CsSrGaCl6 (P312)

CsSrGaCl6 was derived from CsPbInCl6 (P312) by replacing In by Ga, then replacing Pb by Sr.

How was it computed?
We optimised the atoms and lattice with plane-wave r2SCAN in our DFT code, keeping the symmetry. We then ran the hybrid HSE06 (VASP) on the result. For comparison we relaxed it with PBEsol (our DFT code) and the machine-learned potential MACE-MPA-0+D3(BJ).

Computing times, on virtual CPUs of a shared AMD EPYC server
Method | k-points | One run
r2SCAN (our DFT code) | 4×4×4 | 49 s on 1 CPU
PBEsol (our DFT code) | 4×4×4 | 48 s on 1 CPU
r2SCAN+SOC (our DFT code) | 4×4×4 | 61 s on 2 CPUs
MS-B86bl (VASP) | 4×4×4 | not given
HSE06 (VASP) | 3×3×2 | not given
N12-SX (VASP) | 3×3×2 | not given
HSE06+BSE (VASP) | 4×4×3 | not given
MACE-MPA-0+D3(BJ) | n/a | under 1 s on 1 CPU
One run is the wall time to compute the 9-atom cell from scratch, at fixed geometry with those k-points, plus any analysis of its bands, orbitals and charges, which differs between methods. The time of a method with +BSE in its name includes its semilocal bands and screening, but not the run whose gap it borrows.

Where are the atoms?
The crystal is trigonal (P312). Its primitive cell in POSCAR format:
CsSrGaCl6
1.0
3.5021 6.0659 0
3.5021 -6.0659 0
0 0 -7.4877
Cl Ga Cs Sr
6 1 1 1
Direct
0.3945 0.0535 0.6873
0.9465 0.3409 0.6873
0.6591 0.6055 0.6873
0.9465 0.6055 0.3127
0.6591 0.0535 0.3127
0.3945 0.3409 0.3127
0.6667 0.3333 0.5
0 0 0
0.3333 0.6667 0.5

Cs has 6 Cl at 3.50 Å; Sr has 6 Cl at 2.89 Å; Ga has 6 Cl at 2.39 Å.

What does the calculation predict?
Property | r2SCAN | HSE06 | PBEsol | MACE-MPA-0+D3(BJ)
Band gap (eV) | 4.26 | 5.14 | 3.68 | n/a
Formation energy (eV/atom) | −2.023 | n/a | −1.820 | −1.978
Volume per atom (Å³) | 35.35 | n/a | 34.28 | 34.74
Bulk modulus (GPa) | n/a | n/a | 14 | 15
Harmonic-mean electron mass (m_e) | 0.928 | n/a | 0.848 | n/a
Mean electronic permittivity | 2.41 | n/a | 2.59 | n/a

In r2SCAN the gap is indirect; the valence edge is mainly Cl p; the conduction edge is mainly Ga s and Cl p. MS-B86bl in the program VASP disagrees on the volume per atom, giving 38.35 Å³. Excitons were added by the Bethe-Salpeter equation (HSE06+BSE, in VASP), on PBEsol bands moved rigidly to the gap of HSE06. In tests, such excitons' binding energies lay up to 35% above those of published calculations. The ions are held still. In a polar crystal their screening weakens the real binding, at times severalfold if it is well under 1 eV. The equation's k-mesh and limited bands can put its refractive index 5% off, or 10% near the absorption edge. HSE06's gap is often 1 to 3 eV too narrow in a wide-gap crystal, and about 1 eV in a thin film, which puts the excitons too low by as much, and an index up to 15% too high. In HSE06+BSE, the lowest direct exciton's binding energy is 1.99 eV, the lowest bright exciton's energy is 3.69 eV and the mean refractive index at 589 nm is 1.76. The binding energy counts from the smallest direct gap, and that exciton is dark or weak.

What is known of its stability?
At 0 K, r2SCAN finds a vibration that is very soft or unstable.